Relaxed structures: NiAsSe3

Biaxial strain was applied to NiAsSe3 in the (001) plane. Positive strain is tensile. Indices refer to the conventional cell of the ordered crystal (C2/m). The atoms and the rest of the lattice relaxed, so that the only stress is the imposed one.

NiAsSe3 (C2/m), -1.2% biaxial strain in the (001) plane, relaxed in rev-vdW-DF2 (VASP):
{"group": "C2/m", "cell": {"a": 6.487, "b": 10.932, "c": 6.25, "beta": 109.6}, "sites": [["As", "4i", 0.0695, 0, 0.2181], ["Ni", "4g", 0, 0.3312, 0], ["Se", "4i", 0.1698, 0.5, 0.2431], ["Se", "8j", 0.2177, 0.2996, 0.7596]]}

NiAsSe3 (C2/m), -2.4% biaxial strain in the (001) plane, relaxed in rev-vdW-DF2 (VASP):
{"group": "C2/m", "cell": {"a": 6.408, "b": 10.799, "c": 6.362, "beta": 109.21}, "sites": [["As", "4i", 0.0681, 0, 0.214], ["Ni", "4g", 0, 0.3319, 0], ["Se", "4i", 0.1708, 0.5, 0.2444], ["Se", "8j", 0.2167, 0.2992, 0.7597]]}

NiAsSe3 (C2/m), -3.6% biaxial strain in the (001) plane, relaxed in rev-vdW-DF2 (VASP):
{"group": "C2/m", "cell": {"a": 6.33, "b": 10.667, "c": 6.451, "beta": 108.81}, "sites": [["As", "4i", 0.0669, 0, 0.211], ["Ni", "4g", 0, 0.3324, 0], ["Se", "4i", 0.1709, 0.5, 0.246], ["Se", "8j", 0.2158, 0.2989, 0.7593]]}

NiAsSe3 (C2/m), -3.6% biaxial strain in the (001) plane, other dimensions held, relaxed in rev-vdW-DF2 (VASP):
{"group": "C2/m", "cell": {"a": 6.33, "b": 10.667, "c": 6.099, "beta": 109.25}, "sites": [["As", "4i", 0.0691, 0, 0.2229], ["Ni", "4g", 0, 0.3308, 0], ["Se", "4i", 0.1703, 0.5, 0.2537], ["Se", "8j", 0.2137, 0.2983, 0.7491]]}
